Crystal record: K3ZnCl5 (I4/mcm)

K3ZnCl5 was built from Rb3ZnCl5 (I4/mcm; itself made from Cs3ZnCl5 by substitution) by replacing Rb by K.

Method
PBEsol: plane-wave DFT (VASP), gave the structure
HSE06@PBE: hybrid DFT (GPAW), at the PBEsol geometry
PET-OMat-S: machine-learned potential, relaxed for itself

Computing times, on virtual CPUs of a shared server
Method | k-points | One run
PBEsol (VASP) | 3×3×3 | not given
HSE06@PBE (GPAW) | 2×2×2 | 11 min on 4 CPUs
PET-OMat-S | n/a | under 1 s on 1 CPU
One run is the wall time to compute the 18-atom cell from scratch, at fixed geometry with those k-points, plus any analysis of its bands, orbitals and charges, which differs between methods.

Structure
data_K3ZnCl5
_symmetry_space_group_name_H-M 'I4/mcm'
_symmetry_Int_Tables_number 140
_cell_length_a 8.398
_cell_length_b 8.398
_cell_length_c 13.817
_cell_angle_alpha 90
_cell_angle_beta 90
_cell_angle_gamma 90
loop_
_atom_site_label
_atom_site_fract_x
_atom_site_fract_y
_atom_site_fract_z
Cl1 0.3513 0.1487 0.1497
Cl2 0 0 0
Zn1 0 0.5 0.25
K1 0.1611 0.3389 0
K2 0 0 0.25

Zn has 4 Cl at 2.25 Å.

Properties
Band gap (eV): PBEsol gives 4.19, HSE06@PBE gives 5.68
Formation energy (eV/atom): PBEsol gives −1.736, PET-OMat-S gives −1.864
Volume per atom (Å³): PBEsol gives 27.07, PET-OMat-S gives 29.46
Bulk modulus (GPa): PET-OMat-S gives 14
Harmonic-mean electron mass (m_e): PBEsol gives 0.443
Harmonic-mean hole mass (m_e): PBEsol gives 2.60

In PBEsol the gap is indirect; the valence edge is mainly Cl p.

Stability
At 0 K, PET-OMat-S finds no imaginary vibration at the zone centre.